Tetragonal FeRhPt from first principles

The starting structure is a calculated one from the Alexandria database (agm003159529).

How was it computed?
VASP relaxed the cell in PBEsol, with PBE PAW potentials (Fe, Rh_pv, Pt), a 450 eV cutoff, Gaussian smearing of 0.1 eV. That geometry also served for r2SCAN (Quantum ESPRESSO). A copy was also relaxed with MS-B86bl (VASP).

Computing times, on virtual CPUs of a shared Intel Xeon server
Method | k-points | One run
PBEsol (VASP) | 13×13×13 | not given
r2SCAN (Quantum ESPRESSO) | 13×13×13 | 14 min on 16 CPUs
MS-B86bl (VASP) | 13×13×13 | not given
PBEsol+DMFT (w2dynamics) | 14×14×14 | not given
One run is the wall time to compute the 3-atom cell from scratch, at fixed geometry with those k-points, plus any analysis of its bands, orbitals and charges, which differs between methods. DMFT's k-points and times are for primitive cells, which can have fewer atoms, and one run covers its bands and all the iterations of its loop.

MS-B86bl is a meta-GGA “made simple”, meant for molecules on metals. The density of states is a broadened average over interpolated bands, and can be 20% or more from the value at the Fermi level itself. Bulk FeRhPt was computed with parallel spins. At its relaxed geometry under PBEsol, the lower of two antiparallel starts ends about 25 meV per magnetic atom lower, so the moment, gap and stability given are not the ground state's. The k-mesh alone can make changes of about 3% in the density of states, so its trend here is hardly resolved.

Where are the atoms?
The crystal is tetragonal, I4mm (No. 107), with a = 2.688 Å, c = 11.063 Å. Its sites are Fe 2a (0, 0, 0.0003); Rh 2a (0, 0, 0.6549); Pt 2a (0, 0, 0.3367).

What does the calculation predict?
Formation energy (eV/atom): PBEsol gives −0.088, MS-B86bl gives −0.147
Spin moment per atom (μB): PBEsol gives 0.97, r2SCAN gives 1.50, MS-B86bl gives 1.15
Volume per atom (Å³): PBEsol gives 13.32, MS-B86bl gives 13.63
Bulk modulus (GPa): PBEsol gives 237
Density of states at E_F (states/eV per atom): PBEsol gives 1.33, r2SCAN gives 0.67, MS-B86bl gives 1.22
Shear modulus (GPa): PBEsol gives 112
Debye temperature from elasticity (K): PBEsol gives 387

It has no band gap in PBEsol, and the states at the Fermi level are mainly Rh d, Fe d and Pt d. The machine-learned potential SevenNet-l3i5 has no result, as it relaxes the parent to another structure. Dynamical mean-field theory (PBEsol+DMFT in w2dynamics; U = 6.6 eV and J = 0.82 eV on Fe d; U = 4.5 eV and J = 0.67 eV on Rh d) describes the paramagnet at 600 K. Such results depend on U and J. The paramagnet is a bad metal, in which d electrons of Fe scatter too strongly to form quasiparticles, so it has no mass enhancement. It has unscreened d moments of up to 2.2 μB.